Relaxed structures: AgCuSnSe3

Films of AgCuSnSe3 with (010) faces were cut to different thicknesses. Each has the bulk's composition, and bare surfaces. Indices refer to the conventional cell of the ordered crystal (Cm). The in-plane lattice was held at the bulk's, and all atoms relaxed.

The (010) surface of AgCuSnSe3 (Cm), 4.1 Å film, relaxed in PBEsol (GPAW):
12
Lattice="12.3205 0.0004 0 -0.0275 5.8249 0 0 0 15.0725" pbc="T T F"
Se 2.221 2.515 5.97
Se 6.117 2.727 6.43
Se 10.158 2.799 6.518
Cu 4.067 1.718 7.122
Sn 0.081 1.843 7.143
Ag 8.096 1.434 7.393
Ag 1.922 4.347 7.679
Sn 6.228 4.756 7.93
Cu 10.214 4.631 7.95
Se 12.263 5.64 8.643
Se 3.984 5.712 8.554
Se 8.367 5.428 9.102

The (010) surface of AgCuSnSe3 (Cm), 6.2 Å film, relaxed in PBEsol (GPAW):
18
Lattice="12.3205 0.0004 0 -0.0275 5.8249 0 0 0 17.145" pbc="T T F"
Se 2.285 2.752 6.175
Se 10.276 3.105 6.339
Se 6.001 2.862 6.415
Sn 0.061 1.882 6.946
Ag 8.212 1.75 7.094
Cu 4.106 1.693 7.165
Ag 2.046 3.716 8.572
Cu 10.131 3.785 8.572
Sn 6.083 4.21 8.572
Se 8.334 5.474 8.572
Se 3.92 5.653 8.572
Se 12.062 5.659 8.572
Cu 4.106 1.693 9.98
Ag 8.212 1.75 10.051
Sn 0.061 1.882 10.199
Se 6.001 2.862 10.73
Se 10.276 3.105 10.806
Se 2.285 2.752 10.97

The (010) surface of AgCuSnSe3 (Cm), 8.3 Å film, relaxed in PBEsol (GPAW):
24
Lattice="12.3205 0.0004 0 -0.0275 5.8249 0 0 0 19.2175" pbc="T T F"
Se 10.307 3.051 6.205
Se 6.053 2.746 6.309
Se 2.214 2.827 6.261
Cu 4.073 1.783 7.144
Ag 8.302 1.771 7.164
Sn 0.036 2.157 7.342
Sn 6.096 4.261 8.307
Cu 10.247 3.841 8.43
Ag 1.935 4.121 8.545
Se 8.352 5.458 8.563
Se 4.021 5.8 8.629
Se 12.08 5.732 8.671
Se 5.934 2.82 10.546
Se 10.195 2.887 10.588
Ag 8.109 1.208 10.673
Se 2.206 2.546 10.654
Cu 4.101 0.928 10.787
Sn 12.27 1.348 10.91
Sn 6.183 5.07 11.875
Ag 2.128 4.684 12.054
Cu 10.22 4.696 12.074
Se 12.199 5.659 12.908
Se 4.161 0.139 13.012
Se 8.36 5.74 12.957
